Computed properties of HgHfF6 (Fm-3m)

This crystal was derived from ZnHfF6 (Fm-3m) by replacing Zn by Hg.

VASP relaxed the cell in HSE06, with PBE PAW potentials (F, Hf_pv, Hg), a 520 eV cutoff, Gaussian smearing of 0.02 eV, 25% exact exchange screened at 0.2 1/Å, and energies, forces and stresses corrected to twice the k-points along each axis by r2SCAN's change. A copy was also relaxed with r2SCAN (VASP) and the machine-learned potential PET-MAD-S 1.6.

Computing times, on virtual CPUs of a shared AMD EPYC server
Method | k-points | One run
HSE06 (VASP) | 4×4×4 | not given
r2SCAN (VASP) | 6×6×6 | not given
TPSS (Quantum ESPRESSO) | 6×6×6 | 11 min on 8 CPUs
DD-r2SCANH (VASP) | 3×3×3 | not given
HSE06+BSE (VASP) | 4×4×4 | not given
PET-MAD-S 1.6 | n/a | under 1 s on 1 CPU
One run is the wall time to compute the 8-atom cell from scratch, at fixed geometry with those k-points, plus any analysis of its bands, orbitals and charges, which differs between methods. One run of DD-r2SCANH (VASP) leaves out the run for its permittivity. Semilocal runs correct the energies, forces and stresses of HSE06 (VASP) for a coarse k-mesh, and a single run's time leaves them out. The time of a method with +BSE in its name includes its semilocal bands and screening, but not the run whose gap it borrows.

Spin-orbit coupling is left out of the properties listed below, though the crystal holds Hg.

{"space_group": "Fm-3m (No. 225)", "abc_angstrom": [8.585, 8.585, 8.585], "angles": [90, 90, 90], "sites": [["F", "24e", 0, 0, 0.2683], ["Hg", "4a", 0, 0, 0], ["Hf", "4b", 0, 0, 0.5]]}

Property | HSE06 | r2SCAN | PET-MAD-S 1.6
Band gap (eV) | 5.83 | 4.39 | n/a
Formation energy (eV/atom) | −3.079 | −3.147 | −3.117
Volume per atom (Å³) | 19.77 | 19.66 | 19.68
Bulk modulus (GPa) | n/a | n/a | 72
Harmonic-mean electron mass (m_e) | n/a | 0.730 | n/a
Shear modulus (GPa) | n/a | n/a | 13

In HSE06 the gap is indirect; the valence edge is mainly F p and Hg d; the conduction edge is mainly Hg s. Local-orbital PBEsol in the program GPAW disagrees on the harmonic-mean electron mass, giving 2.914 m_e. The hybrid DD-r2SCANH in the program VASP disagrees on the band gap, giving 9.02 eV. Excitons were added by the Bethe-Salpeter equation (HSE06+BSE, in VASP), on PBEsol bands moved rigidly to the gap of HSE06. In tests, such excitons' binding energies lay up to 35% above those of published calculations. The ions are held still. In a polar crystal their screening weakens the real binding, at times severalfold if it is well under 1 eV. The equation's k-mesh and limited bands can put its refractive index 5% off, or 10% near the absorption edge. HSE06's gap is often 1 to 3 eV too narrow in a wide-gap crystal, and about 1 eV in a thin film, which puts the excitons too low by as much, and an index up to 15% too high. In HSE06+BSE, the lowest direct exciton's binding energy is 2.90 eV, the lowest bright exciton's energy is 5.06 eV and the mean refractive index at 589 nm is 1.58. The binding energy counts from the smallest direct gap, and that exciton is dark or weak.

At 0 K, PBEsol in the program Quantum ESPRESSO finds a vibration that is very soft or unstable.